Relaxed structures from a DFT study of H on Si's site in Si (Fd-3m)

They can include metastable forms and reference structures, such as a clean host or a free molecule. Learned potentials proposed many of the starting structures, and made any amorphous part.

A periodic cell (HSi53, charge -1), relaxed in r2SCAN with forces of up to 0.17 eV/Å left:
54
Lattice="8.1665 -8.1665 0 8.1665 0 8.1665 0 -8.1665 8.1665" pbc="T T T"
Si 4.747 -3.417 2.043
Si 7.671 -6.317 2.08
Si 1.859 -0.475 2.068
Si 8.852 -10.175 3.443
Si 3.397 -4.766 3.428
Si 6.143 -7.483 3.454
Si 7.469 -8.864 4.832
Si 4.743 -6.13 4.806
Si 10.227 -6.105 4.834
Si 2.033 -3.421 4.803
Si 7.466 -3.432 4.755
Si 4.732 -0.7 4.754
Si 8.886 -12.987 6.192
Si 6.111 -10.226 6.193
Si 11.572 -10.222 6.151
Si 8.846 -7.485 6.17
Si 3.351 -7.448 6.186
Si 6.11 -4.759 6.152
Si 7.504 -11.603 7.513
Si 10.212 -8.857 7.515
Si 4.734 -8.83 7.509
Si 7.476 -6.118 7.515
Si 12.95 -6.146 7.503
Si 4.769 -3.395 7.534
Si 10.188 -3.382 7.503
Si 7.51 -0.651 7.458
Si 1.886 -6.296 7.684
H 0.446 -7.718 7.813
Si 11.529 -12.973 8.815
Si 14.332 -10.165 8.847
Si 6.223 -13.043 8.872
Si 8.851 -10.224 8.88
Si 3.292 -10.107 8.868
Si 6.11 -7.481 8.879
Si 11.578 -7.493 8.877
Si 8.839 -4.752 8.877
Si 10.231 -11.584 10.223
Si 7.482 -8.851 10.221
Si 12.957 -8.841 10.235
Si 4.754 -6.098 10.224
Si 10.206 -6.125 10.223
Si 7.493 -3.371 10.234
Si 11.544 -15.624 11.59
Si 8.87 -12.962 11.587
Si 14.299 -12.916 11.589
Si 6.109 -10.224 11.566
Si 11.58 -10.204 11.588
Si 8.843 -7.49 11.589
Si 12.936 -11.563 12.957
Si 10.216 -8.843 12.95
Si 7.491 -6.117 12.951
Si 14.267 -15.674 14.263
Si 8.826 -10.23 14.267
Si 11.591 -12.909 14.352

A periodic cell (HSi53, charge -3), relaxed in r2SCAN with forces of up to 0.20 eV/Å left:
54
Lattice="8.1665 -8.1665 0 8.1665 0 8.1665 0 -8.1665 8.1665" pbc="T T T"
Si 1.892 -0.523 1.752
Si 7.429 -6.009 2.064
Si 4.718 -3.391 2.053
Si 8.946 -10.181 3.301
Si 6.134 -7.497 3.373
Si 3.392 -4.796 3.428
Si 7.529 -8.882 4.687
Si 10.22 -6.166 4.703
Si 4.738 -6.184 4.787
Si 1.996 -3.451 4.777
Si 7.492 -3.382 4.818
Si 4.762 -0.663 4.775
Si 11.585 -10.263 6.112
Si 6.158 -10.242 6.068
Si 8.851 -7.51 6.095
Si 6.1 -4.783 6.133
Si 8.902 -13.068 6.199
Si 3.339 -7.524 6.177
Si 7.503 -11.617 7.44
Si 4.77 -8.909 7.442
Si 12.958 -6.155 7.446
Si 10.217 -8.879 7.455
Si 7.487 -6.155 7.465
Si 4.748 -3.441 7.535
Si 10.238 -3.427 7.452
Si 1.741 -6.556 7.716
Si 7.825 -0.44 7.656
Si 11.458 -13.091 8.73
Si 14.414 -10.143 8.708
Si 6.066 -12.886 8.842
Si 8.844 -10.242 8.828
Si 6.113 -7.527 8.825
Si 11.582 -7.506 8.825
Si 8.858 -4.782 8.825
Si 3.368 -10.198 8.866
H 8.418 -14.662 9.198
Si 10.223 -11.632 10.148
Si 12.987 -8.881 10.134
Si 7.484 -8.879 10.196
Si 4.726 -6.159 10.165
Si 10.213 -6.153 10.192
Si 7.502 -3.381 10.159
Si 11.52 -15.748 11.484
Si 14.312 -12.967 11.496
Si 11.595 -10.242 11.495
Si 8.839 -12.894 11.602
Si 6.114 -10.219 11.595
Si 8.851 -7.518 11.571
Si 12.953 -11.607 12.865
Si 10.237 -8.905 12.897
Si 7.479 -6.142 12.922
Si 11.585 -12.97 14.245
Si 14.373 -15.727 14.343
Si 8.847 -10.175 14.346

A periodic cell (HSi53, charge -2, net moment 1 μB), relaxed in r2SCAN with forces of up to 0.13 eV/Å left:
54
Lattice="8.1665 -8.1665 0 8.1665 0 8.1665 0 -8.1665 8.1665" pbc="T T T"
Si 1.918 -0.672 1.87
Si 4.72 -3.38 2.042
Si 7.448 -6.003 2.086
Si 8.872 -10.241 3.342
Si 6.142 -7.499 3.359
Si 3.392 -4.787 3.407
Si 7.507 -8.879 4.701
Si 4.764 -6.165 4.749
Si 10.203 -6.151 4.706
Si 2.014 -3.449 4.777
Si 7.484 -3.362 4.815
Si 4.763 -0.661 4.779
Si 6.144 -10.243 6.076
Si 11.579 -10.247 6.11
Si 3.368 -7.483 6.13
Si 8.848 -7.512 6.093
Si 6.102 -4.773 6.121
Si 8.891 -13.042 6.171
Si 7.503 -11.609 7.444
Si 4.76 -8.883 7.423
Si 10.224 -3.446 7.426
Si 10.214 -8.872 7.459
Si 7.479 -6.153 7.455
Si 12.97 -6.16 7.457
Si 4.747 -3.432 7.514
Si 1.832 -6.436 7.624
Si 7.797 -0.51 7.686
Si 11.477 -13.05 8.73
Si 14.385 -10.18 8.724
Si 6.08 -12.888 8.842
Si 3.369 -10.215 8.807
Si 8.844 -10.236 8.831
Si 6.107 -7.523 8.819
Si 11.587 -7.509 8.828
Si 8.854 -4.79 8.819
H 8.462 -14.728 9.296
Si 12.986 -8.887 10.137
Si 10.225 -11.62 10.153
Si 7.481 -8.868 10.191
Si 4.716 -6.154 10.151
Si 10.209 -6.156 10.188
Si 7.472 -3.421 10.159
Si 11.51 -15.714 11.483
Si 14.293 -12.988 11.512
Si 11.592 -10.234 11.504
Si 8.835 -12.867 11.611
Si 6.107 -10.205 11.586
Si 8.854 -7.521 11.571
Si 12.945 -11.609 12.868
Si 10.241 -8.895 12.906
Si 7.482 -6.15 12.924
Si 11.594 -12.986 14.247
Si 8.842 -10.168 14.34
Si 14.398 -15.722 14.361

A periodic cell (HSi53, net moment 1 μB), relaxed in r2SCAN:
54
Lattice="8.1665 -8.1665 0 8.1665 0 8.1665 0 -8.1665 8.1665" pbc="T T T"
Si 4.765 -3.401 2.048
Si 7.492 -6.188 2.094
Si 1.983 -0.668 2.097
Si 8.817 -10.214 3.412
Si 6.116 -7.518 3.413
Si 3.399 -4.767 3.399
Si 7.462 -8.872 4.793
Si 4.774 -6.121 4.753
Si 10.203 -6.13 4.789
Si 2.044 -3.394 4.754
Si 7.484 -3.393 4.785
Si 4.77 -0.681 4.784
Si 8.85 -12.917 6.098
Si 11.57 -10.216 6.133
Si 3.419 -7.481 6.097
Si 8.833 -7.5 6.138
Si 6.119 -4.762 6.134
Si 6.1 -10.232 6.154
Si 2.075 -6.095 7.411
Si 7.489 -11.589 7.488
Si 10.201 -8.859 7.49
Si 4.745 -8.843 7.487
Si 7.475 -6.131 7.491
Si 12.927 -6.141 7.493
Si 4.753 -3.413 7.502
Si 10.192 -3.403 7.496
Si 7.496 -0.662 7.566
H 1.161 -7.015 8.15
Si 6.163 -12.988 8.845
Si 11.55 -12.951 8.845
Si 3.346 -10.167 8.847
Si 14.285 -10.214 8.85
Si 8.839 -10.221 8.856
Si 6.112 -7.493 8.856
Si 11.562 -7.5 8.86
Si 8.833 -4.769 8.86
Si 10.195 -11.592 10.209
Si 7.48 -8.853 10.209
Si 12.914 -8.87 10.216
Si 4.742 -6.139 10.21
Si 10.199 -6.133 10.209
Si 7.463 -3.417 10.216
Si 11.546 -15.657 11.582
Si 8.844 -12.957 11.578
Si 14.273 -12.95 11.579
Si 6.124 -10.209 11.583
Si 11.548 -10.227 11.58
Si 8.839 -7.493 11.578
Si 12.913 -11.586 12.938
Si 10.2 -8.853 12.937
Si 7.478 -6.135 12.938
Si 14.312 -15.665 14.328
Si 11.56 -12.937 14.32
Si 8.837 -10.182 14.332

A periodic cell (HSi53, net moment 1 μB), relaxed in r2SCAN with forces of up to 0.11 eV/Å left:
54
Lattice="8.1665 -8.1665 0 8.1665 0 8.1665 0 -8.1665 8.1665" pbc="T T T"
Si 7.528 -6.157 2.119
Si 4.749 -3.417 2.064
Si 2.013 -0.635 2.117
Si 8.842 -10.197 3.442
Si 6.133 -7.489 3.444
Si 3.391 -4.775 3.435
Si 7.478 -8.854 4.811
Si 4.743 -6.131 4.807
Si 10.221 -6.111 4.81
Si 2.036 -3.425 4.809
Si 7.471 -3.425 4.763
Si 4.739 -0.696 4.763
Si 8.839 -12.968 6.177
Si 6.119 -10.215 6.173
Si 11.568 -10.217 6.152
Si 3.369 -7.49 6.174
Si 8.849 -7.483 6.156
Si 6.115 -4.763 6.151
Si 7.476 -0.687 7.403
Si 7.489 -11.582 7.514
Si 10.209 -8.85 7.509
Si 4.752 -8.844 7.512
Si 7.482 -6.122 7.508
Si 12.941 -6.138 7.5
Si 4.786 -3.38 7.52
Si 10.195 -3.391 7.501
Si 2.024 -6.148 7.564
H 0.277 -7.882 8.011
Si 6.171 -12.987 8.866
Si 11.573 -12.926 8.858
Si 3.347 -10.161 8.866
Si 8.849 -10.215 8.874
Si 14.335 -10.163 8.863
Si 6.119 -7.483 8.874
Si 11.573 -7.487 8.871
Si 8.845 -4.758 8.871
Si 10.221 -11.568 10.227
Si 7.483 -8.85 10.222
Si 12.948 -8.835 10.226
Si 4.767 -6.111 10.227
Si 10.205 -6.127 10.223
Si 7.496 -3.383 10.225
Si 11.56 -15.631 11.591
Si 8.868 -12.94 11.59
Si 14.299 -12.915 11.586
Si 6.116 -10.217 11.578
Si 11.583 -10.201 11.586
Si 8.843 -7.489 11.588
Si 10.209 -8.85 12.941
Si 7.481 -6.124 12.94
Si 12.936 -11.563 12.952
Si 14.259 -15.662 14.264
Si 11.582 -12.917 14.335
Si 8.839 -10.237 14.266

A periodic cell (HSi53, charge -1), relaxed in r2SCAN with forces of up to 0.13 eV/Å left:
54
Lattice="8.1665 -8.1665 0 8.1665 0 8.1665 0 -8.1665 8.1665" pbc="T T T"
Si 7.646 -6.268 2.065
Si 4.77 -3.395 2.052
Si 1.911 -0.508 2.062
Si 8.861 -10.169 3.432
Si 6.153 -7.473 3.438
Si 3.415 -4.75 3.426
Si 7.487 -8.844 4.819
Si 4.766 -6.113 4.798
Si 10.235 -6.096 4.823
Si 2.051 -3.399 4.797
Si 7.487 -3.407 4.777
Si 4.759 -0.68 4.777
Si 8.89 -12.958 6.175
Si 6.128 -10.207 6.178
Si 11.587 -10.21 6.156
Si 8.86 -7.472 6.168
Si 3.379 -7.442 6.17
Si 6.122 -4.744 6.157
Si 7.515 -11.579 7.507
Si 4.757 -8.818 7.503
Si 10.225 -8.844 7.515
Si 7.49 -6.106 7.514
Si 12.962 -6.131 7.501
Si 4.777 -3.388 7.542
Si 10.201 -3.369 7.502
Si 7.582 -0.576 7.54
Si 1.912 -6.265 7.639
H 0.605 -7.562 7.824
Si 11.535 -12.969 8.825
Si 14.352 -10.145 8.835
Si 6.221 -13.007 8.866
Si 8.861 -10.207 8.881
Si 3.328 -10.11 8.863
Si 6.125 -7.469 8.879
Si 11.589 -7.477 8.876
Si 8.855 -4.742 8.877
Si 10.236 -11.575 10.224
Si 7.496 -8.835 10.227
Si 12.963 -8.836 10.228
Si 4.763 -6.096 10.228
Si 10.219 -6.113 10.227
Si 7.498 -3.364 10.227
Si 11.56 -15.626 11.594
Si 8.871 -12.946 11.589
Si 14.307 -12.906 11.588
Si 6.129 -10.205 11.583
Si 11.588 -10.196 11.586
Si 8.857 -7.476 11.597
Si 12.945 -11.553 12.956
Si 10.226 -8.837 12.953
Si 7.496 -6.107 12.954
Si 14.305 -15.669 14.297
Si 11.597 -12.902 14.347
Si 8.83 -10.191 14.299

A periodic cell (HSi53, charge -2, net moment 1 μB), relaxed in r2SCAN with forces of up to 0.14 eV/Å left:
54
Lattice="8.1665 -8.1665 0 8.1665 0 8.1665 0 -8.1665 8.1665" pbc="T T T"
Si 7.495 -6.229 1.865
Si 4.785 -3.431 2.038
Si 2.151 -0.727 2.099
Si 6.094 -7.444 3.337
Si 8.828 -10.195 3.374
Si 3.381 -4.761 3.407
Si 7.45 -8.814 4.7
Si 10.175 -6.113 4.702
Si 4.72 -6.141 4.774
Si 2.002 -3.398 4.756
Si 7.499 -3.384 4.78
Si 4.796 -0.664 4.805
Si 8.846 -12.953 6.13
Si 6.083 -10.173 6.075
Si 11.559 -10.215 6.119
Si 8.818 -7.47 6.09
Si 6.082 -4.738 6.108
Si 3.287 -7.422 6.166
Si 7.448 -11.555 7.421
Si 4.714 -8.814 7.442
Si 12.885 -6.09 7.421
Si 10.179 -8.836 7.453
Si 7.457 -6.104 7.455
Si 4.731 -3.404 7.514
Si 10.167 -3.349 7.454
Si 1.723 -6.32 7.613
Si 7.652 -0.347 7.679
Si 11.44 -13.009 8.723
Si 14.321 -10.098 8.718
Si 6.117 -12.948 8.804
Si 3.439 -10.241 8.84
Si 8.809 -10.208 8.816
Si 6.091 -7.474 8.826
Si 11.543 -7.461 8.816
Si 8.82 -4.732 8.825
H 1.511 -7.93 9.328
Si 10.178 -11.598 10.147
Si 4.703 -6.095 10.146
Si 7.441 -3.334 10.135
Si 7.461 -8.835 10.186
Si 12.915 -8.843 10.153
Si 10.177 -6.106 10.184
Si 8.783 -12.97 11.479
Si 14.257 -12.895 11.497
Si 11.513 -10.187 11.505
Si 11.62 -15.649 11.602
Si 6.125 -10.207 11.582
Si 8.81 -7.462 11.566
Si 12.886 -11.538 12.864
Si 10.183 -8.832 12.918
Si 7.435 -6.076 12.899
Si 11.509 -12.889 14.242
Si 14.324 -15.64 14.329
Si 8.779 -10.082 14.358

A periodic cell (HSi127, charge -1), relaxed in r2SCAN with forces of up to 0.13 eV/Å left:
128
Lattice="10.8887 -10.8887 0 10.8887 0 10.8887 0 -10.8887 10.8887" pbc="T T T"
Si 7.556 -6.205 2.013
Si 4.686 -3.33 2.01
Si 1.765 -0.359 2.041
Si 10.486 -9.131 2.083
Si 11.565 -12.857 3.405
Si 8.889 -10.216 3.431
Si 6.145 -7.494 3.396
Si 3.393 -4.737 3.393
Si 10.22 -6.16 4.733
Si 4.77 -6.114 4.736
Si 2.03 -3.374 4.75
Si 7.47 -3.419 4.718
Si 4.726 -0.666 4.727
Si 10.186 -11.592 4.828
Si 7.5 -8.855 4.763
Si 12.963 -8.814 4.829
Si 11.579 -15.645 6.122
Si 14.286 -12.919 6.121
Si 6.132 -10.205 6.126
Si 11.573 -10.204 6.147
Si 3.413 -7.477 6.106
Si 8.856 -7.49 6.124
Si 6.125 -4.763 6.115
Si 8.833 -12.951 6.183
Si 10.197 -3.433 7.422
Si 7.449 -0.693 7.418
Si 10.213 -14.318 7.514
Si 7.467 -11.569 7.512
Si 12.933 -11.568 7.501
Si 4.758 -8.85 7.471
Si 10.21 -8.844 7.501
Si 15.68 -8.841 7.51
Si 2.037 -6.143 7.479
Si 7.487 -6.126 7.477
Si 12.937 -6.097 7.511
Si 4.759 -3.402 7.475
Si 14.296 -15.665 8.835
Si 17.015 -12.93 8.833
Si 6.117 -7.482 8.835
Si 8.848 -4.758 8.834
Si 11.653 -18.441 8.883
Si 8.865 -15.693 8.885
Si 6.098 -12.922 8.882
Si 11.575 -12.941 8.861
Si 8.841 -10.204 8.861
Si 14.302 -10.205 8.858
Si 3.364 -10.133 8.863
Si 11.572 -7.473 8.858
Si 10.147 -0.735 10.07
Si 10.257 -17.081 10.211
Si 7.487 -14.3 10.21
Si 12.94 -14.309 10.209
Si 10.209 -11.572 10.209
Si 15.665 -11.572 10.209
Si 4.713 -11.527 10.202
Si 18.425 -8.874 10.21
Si 7.474 -8.838 10.208
Si 12.935 -8.842 10.21
Si 4.77 -6.122 10.208
Si 10.207 -6.108 10.209
Si 15.662 -6.115 10.209
Si 7.502 -3.384 10.201
Si 12.907 -3.348 10.21
Si 1.953 -8.98 10.355
H 0.222 -10.647 10.702
Si 14.276 -18.401 11.5
Si 17.026 -15.64 11.546
Si 9.031 -18.557 11.593
Si 6.128 -15.651 11.582
Si 11.583 -15.682 11.574
Si 8.847 -12.935 11.573
Si 14.302 -12.94 11.567
Si 19.753 -12.907 11.557
Si 3.229 -12.74 11.586
Si 6.104 -10.197 11.572
Si 11.571 -10.207 11.571
Si 17.036 -10.213 11.57
Si 8.841 -7.474 11.567
Si 14.298 -7.478 11.572
Si 11.566 -4.736 11.569
Si 12.962 -17.044 12.915
Si 10.218 -14.305 12.917
Si 15.671 -14.295 12.927
Si 7.478 -11.561 12.917
Si 12.939 -11.573 12.921
Si 18.404 -11.558 12.94
Si 4.749 -8.814 12.918
Si 10.207 -8.838 12.921
Si 15.665 -8.849 12.92
Si 7.49 -6.103 12.926
Si 12.929 -6.109 12.919
Si 10.222 -3.363 12.935
Si 14.248 -21.047 14.283
Si 11.611 -18.421 14.289
Si 17.015 -18.362 14.285
Si 8.857 -15.68 14.269
Si 14.302 -15.662 14.283
Si 19.746 -15.629 14.286
Si 6.099 -12.92 14.268
Si 11.575 -12.937 14.282
Si 17.032 -12.927 14.288
Si 8.844 -10.204 14.282
Si 14.3 -10.209 14.285
Si 11.572 -7.476 14.284
Si 12.945 -14.293 15.64
Si 10.21 -11.57 15.631
Si 15.667 -11.568 15.644
Si 7.491 -8.833 15.642
Si 12.936 -8.843 15.637
Si 10.212 -6.109 15.643
Si 15.664 -17.006 15.662
Si 18.381 -14.287 15.663
Si 16.985 -21.086 16.974
Si 19.755 -18.372 17.012
Si 11.579 -15.679 16.979
Si 17.022 -15.648 17.029
Si 8.831 -12.945 16.966
Si 14.295 -12.919 17.01
Si 11.571 -10.209 16.997
Si 14.32 -18.345 17.067
Si 18.391 -17.017 18.379
Si 15.653 -14.278 18.378
Si 12.944 -11.545 18.369
Si 10.235 -8.839 18.372
Si 19.697 -21.114 19.647
Si 11.554 -12.962 19.652
Si 17.05 -18.374 19.766
Si 14.293 -15.615 19.766

A periodic cell (HSi127, charge -2, net moment 1 μB), relaxed in r2SCAN:
128
Lattice="10.8887 -10.8887 0 10.8887 0 10.8887 0 -10.8887 10.8887" pbc="T T T"
Si 1.895 -0.63 1.848
Si 7.46 -6.08 2.048
Si 4.742 -3.375 2.027
Si 10.164 -8.722 2.099
Si 11.599 -12.912 3.343
Si 8.862 -10.199 3.384
Si 6.126 -7.476 3.406
Si 3.404 -4.755 3.4
Si 10.231 -11.573 4.727
Si 12.926 -8.85 4.727
Si 2.033 -3.392 4.749
Si 4.729 -0.653 4.733
Si 7.497 -8.848 4.752
Si 4.761 -6.119 4.768
Si 10.202 -6.075 4.799
Si 7.477 -3.372 4.778
Si 11.584 -15.658 6.124
Si 8.862 -12.925 6.101
Si 14.293 -12.926 6.112
Si 6.129 -10.195 6.12
Si 11.57 -10.203 6.108
Si 3.403 -7.481 6.137
Si 8.843 -7.476 6.128
Si 6.123 -4.755 6.13
Si 10.215 -14.289 7.469
Si 7.496 -11.567 7.465
Si 12.932 -11.563 7.473
Si 4.756 -8.859 7.492
Si 10.211 -8.844 7.477
Si 15.663 -8.845 7.474
Si 2.026 -6.143 7.51
Si 7.482 -6.118 7.494
Si 12.939 -6.132 7.467
Si 4.765 -3.391 7.49
Si 10.229 -3.366 7.517
Si 7.531 -0.645 7.534
Si 8.864 -15.657 8.839
Si 14.295 -15.657 8.845
Si 6.132 -12.927 8.833
Si 11.573 -12.927 8.84
Si 17.034 -12.925 8.848
Si 8.846 -10.204 8.84
Si 14.3 -10.207 8.84
Si 6.11 -7.481 8.849
Si 11.573 -7.483 8.841
Si 8.851 -4.75 8.849
Si 11.632 -18.444 8.911
Si 3.369 -10.165 8.876
Si 10.232 -17.027 10.192
Si 7.494 -14.29 10.192
Si 12.934 -14.289 10.202
Si 4.752 -11.567 10.177
Si 10.21 -11.565 10.199
Si 15.667 -11.563 10.203
Si 18.419 -8.856 10.205
Si 7.477 -8.849 10.201
Si 12.937 -8.846 10.198
Si 4.741 -6.139 10.226
Si 10.211 -6.122 10.202
Si 15.671 -6.134 10.197
Si 7.506 -3.386 10.224
Si 12.946 -3.415 10.178
Si 1.887 -9.067 10.358
Si 10.481 -0.554 10.424
Si 14.222 -18.441 11.49
Si 17.017 -15.654 11.547
Si 19.815 -12.889 11.5
Si 8.816 -18.316 11.577
Si 11.568 -15.651 11.568
Si 6.108 -15.625 11.562
Si 3.372 -12.91 11.551
Si 8.846 -12.924 11.565
Si 14.3 -12.926 11.563
Si 6.106 -10.212 11.56
Si 11.573 -10.206 11.565
Si 17.035 -10.201 11.567
Si 8.845 -7.489 11.562
Si 14.299 -7.485 11.564
Si 11.579 -4.759 11.562
H 11.145 -20.232 12.044
Si 12.941 -17.029 12.9
Si 10.209 -14.282 12.927
Si 15.667 -14.29 12.918
Si 7.479 -11.564 12.923
Si 12.938 -11.566 12.925
Si 18.418 -11.578 12.892
Si 4.722 -8.847 12.899
Si 10.209 -8.847 12.926
Si 15.662 -8.844 12.925
Si 7.477 -6.13 12.92
Si 12.935 -6.125 12.924
Si 10.202 -3.398 12.914
Si 14.204 -21.132 14.191
Si 16.998 -18.395 14.269
Si 11.561 -18.304 14.334
Si 14.294 -15.657 14.27
Si 19.743 -15.662 14.277
Si 8.837 -15.621 14.306
Si 6.108 -12.915 14.291
Si 11.572 -12.923 14.293
Si 17.039 -12.921 14.267
Si 8.847 -10.21 14.292
Si 14.299 -10.204 14.291
Si 11.576 -7.489 14.292
Si 15.657 -17.017 15.634
Si 12.941 -14.29 15.641
Si 18.385 -14.294 15.634
Si 15.672 -11.569 15.638
Si 7.482 -8.846 15.648
Si 10.214 -11.562 15.66
Si 12.935 -8.849 15.658
Si 10.212 -6.128 15.653
Si 17.022 -21.107 17.015
Si 14.295 -18.388 16.991
Si 19.75 -18.393 17.02
Si 17.023 -15.657 16.999
Si 11.573 -15.618 17.038
Si 8.851 -12.913 17.038
Si 14.3 -12.923 17.004
Si 11.577 -10.209 17.034
Si 18.386 -17.017 18.363
Si 15.663 -14.294 18.357
Si 12.95 -11.573 18.388
Si 10.223 -8.847 18.41
Si 17.04 -18.39 19.733
Si 14.308 -15.669 19.719
Si 19.86 -21.142 19.843
Si 11.563 -12.887 19.788

A periodic cell (HSi127, charge +1), relaxed in r2SCAN:
128
Lattice="10.8887 -10.8887 0 10.8887 0 10.8887 0 -10.8887 10.8887" pbc="T T T"
Si 7.497 -6.135 2.045
Si 4.756 -3.393 2.045
Si 10.15 -8.892 2.088
Si 2.003 -0.744 2.096
Si 11.527 -12.956 3.423
Si 8.824 -10.253 3.419
Si 6.125 -7.493 3.389
Si 3.396 -4.763 3.39
Si 10.193 -11.584 4.791
Si 12.924 -8.851 4.766
Si 7.483 -8.838 4.763
Si 4.773 -6.116 4.75
Si 10.203 -6.133 4.75
Si 2.05 -3.41 4.768
Si 7.488 -3.402 4.762
Si 4.755 -0.686 4.75
Si 11.56 -15.646 6.118
Si 8.83 -12.947 6.137
Si 14.283 -12.918 6.12
Si 6.134 -10.218 6.114
Si 11.565 -10.212 6.124
Si 3.411 -7.478 6.108
Si 8.86 -7.494 6.119
Si 6.129 -4.76 6.121
Si 10.203 -14.298 7.493
Si 7.48 -11.574 7.493
Si 12.924 -11.567 7.49
Si 10.211 -8.853 7.49
Si 4.793 -8.827 7.457
Si 15.648 -8.849 7.484
Si 2.06 -6.099 7.46
Si 7.502 -6.117 7.475
Si 12.928 -6.128 7.483
Si 4.771 -3.388 7.476
Si 10.203 -3.388 7.497
Si 7.501 -0.685 7.499
Si 11.582 -18.335 8.811
Si 14.299 -15.634 8.838
Si 11.565 -12.933 8.847
Si 3.444 -10.194 8.809
Si 8.844 -10.212 8.846
Si 14.288 -10.206 8.846
Si 6.145 -7.478 8.838
Si 11.57 -7.488 8.846
Si 8.842 -15.66 8.851
Si 6.116 -12.934 8.852
Si 17.014 -12.918 8.855
Si 8.859 -4.762 8.854
Si 2.134 -8.756 10.117
Si 10.216 -17.017 10.206
Si 7.484 -14.292 10.207
Si 12.929 -14.29 10.206
Si 4.76 -11.559 10.206
Si 10.208 -11.57 10.206
Si 15.642 -11.566 10.213
Si 12.926 -8.85 10.209
Si 7.488 -8.848 10.206
Si 18.363 -8.848 10.208
Si 4.793 -6.096 10.186
Si 10.211 -6.133 10.213
Si 15.649 -6.127 10.206
Si 7.485 -3.403 10.2
Si 12.928 -3.411 10.207
Si 10.172 -0.715 10.276
H 12.172 -20.499 10.984
Si 8.873 -18.411 11.552
Si 14.332 -18.334 11.553
Si 6.124 -15.654 11.561
Si 11.57 -15.655 11.566
Si 17.022 -15.643 11.578
Si 3.369 -12.904 11.552
Si 8.846 -12.931 11.566
Si 14.287 -12.934 11.571
Si 19.717 -12.947 11.611
Si 6.124 -10.207 11.566
Si 11.566 -10.211 11.569
Si 17.008 -10.209 11.57
Si 8.844 -7.489 11.571
Si 14.289 -7.487 11.565
Si 11.568 -4.768 11.57
Si 12.931 -17.022 12.916
Si 10.213 -14.288 12.924
Si 15.639 -14.3 12.933
Si 7.49 -11.564 12.924
Si 12.928 -11.57 12.929
Si 18.337 -11.586 12.943
Si 15.643 -8.852 12.927
Si 4.757 -8.846 12.916
Si 10.208 -8.848 12.929
Si 7.478 -6.137 12.934
Si 12.925 -6.133 12.928
Si 10.192 -3.438 12.943
Si 14.255 -21.082 14.258
Si 11.579 -18.412 14.258
Si 17.003 -18.385 14.294
Si 8.853 -15.652 14.282
Si 14.28 -15.663 14.294
Si 19.721 -15.674 14.306
Si 6.127 -12.924 14.282
Si 11.571 -12.932 14.292
Si 16.989 -12.945 14.306
Si 8.846 -10.206 14.292
Si 14.286 -10.211 14.293
Si 11.566 -7.49 14.294
Si 10.213 -11.564 15.649
Si 15.647 -17.018 15.651
Si 12.93 -14.292 15.654
Si 18.363 -14.301 15.656
Si 15.638 -11.573 15.661
Si 7.485 -8.847 15.654
Si 12.93 -8.847 15.652
Si 10.205 -6.137 15.661
Si 17.014 -21.092 17.015
Si 14.288 -18.377 17.01
Si 19.733 -18.384 17.025
Si 11.573 -15.652 17.014
Si 17.006 -15.66 17.017
Si 8.854 -12.923 17.012
Si 14.28 -12.932 17.026
Si 11.57 -10.207 17.016
Si 18.371 -17.018 18.377
Si 15.648 -14.294 18.377
Si 12.929 -11.556 18.385
Si 10.22 -8.846 18.384
Si 17.008 -18.376 19.732
Si 14.289 -15.656 19.732
Si 19.768 -21.083 19.778
Si 11.578 -12.897 19.777
